ZrTa2Mo6 (P-31m)

This crystal was modelled from TiTa2Mo6 (P-31m) by replacing Ti by Zr.

The geometry is from r2SCAN (our DFT code, 500 eV cutoff) under symmetry constraints. Values from the hybrid HSE06 (our DFT code), PBEsol (our DFT code) and the hybrid HSE12s+SOC (our DFT code) follow a separate relaxation.

Computing times, on virtual CPUs of a shared AMD EPYC server
Method | k-points | One run
r2SCAN (our DFT code) | 5×5×11 | 51 s on 1 CPU
PBEsol (our DFT code) | 5×5×11 | 28 s on 1 CPU
MS1 (VASP) | 5×5×11 | not given
LAK (VASP) | 5×5×11 | not given
HSE06 (our DFT code) | 5×5×10 | 40 s on 6 CPUs
HSE12s+SOC (our DFT code) | 5×5×10 | 2.8 min on 16 CPUs
One run is the wall time to compute the 9-atom cell from scratch, at fixed geometry with those k-points, plus any analysis of its bands, orbitals and charges, which differs between methods.

The resistivity is only the part that phonons cause in a perfect, ordered crystal, by the Boltzmann equation with harmonic phonons and no thermal expansion. In tests, half of 74 compounds measured 1.1 to 2 times r2SCAN's value, or 1.2 to 2.1 times PBEsol's, in part from their defects. A quarter measured more, carbides often several times as much, and a few about a third less than was computed. Spin-orbit coupling is left out, and can matter with Ta: in tests with Ta, W, Re, Ir and Pt, leaving it out put the resistivity 4 to 36% low. The mean over directions is the inverse of the mean conductivity, and is near a polycrystal's value. HSE06 tends to make a metal's bands too wide and its moments too large, so a GGA is often nearer to measurement. HSE12s+SOC tends to make a metal's bands too wide and its moments too large, so a GGA is often nearer to measurement. HSE12s is a refit of the screened hybrid HSE06, with more exact exchange of half the range. The density of states is a broadened average over interpolated bands, and can be 20% or more from the value at the Fermi level itself. A review of the runs doubts the density of states from r2SCAN (our DFT code), as the average over energy may be far from the value at the Fermi level itself, and can even change the other way.

Trigonal, P-31m (No. 162), with a = 7.808 Å, c = 2.838 Å
Zr 1a (0, 0, 0)
Mo 6k (0, 0.3382, 0.344)
Ta 2c (1/3, 2/3, 0)

At 0 K, r2SCAN finds no imaginary vibration in a supercell of 180 atoms.

Property | r2SCAN | HSE06 | PBEsol | HSE12s+SOC
Formation energy (eV/atom) | −0.053 | −0.041 | −0.063 | n/a
Volume per atom (Å³) | 16.65 | 16.49 | 16.28 | 16.47
Resistivity from phonons at 300 K (mean over directions), in μΩ cm | 8.28 | n/a | 7.06 | n/a
Bulk modulus (GPa) | n/a | n/a | 233 | n/a
Density of states at E_F (states/eV per atom) | 0.62 | 0.53 | 0.60 | 0.53
Shear modulus (GPa) | n/a | n/a | 86 | n/a

It has no band gap in r2SCAN. It has none in HSE06 or HSE12s+SOC either.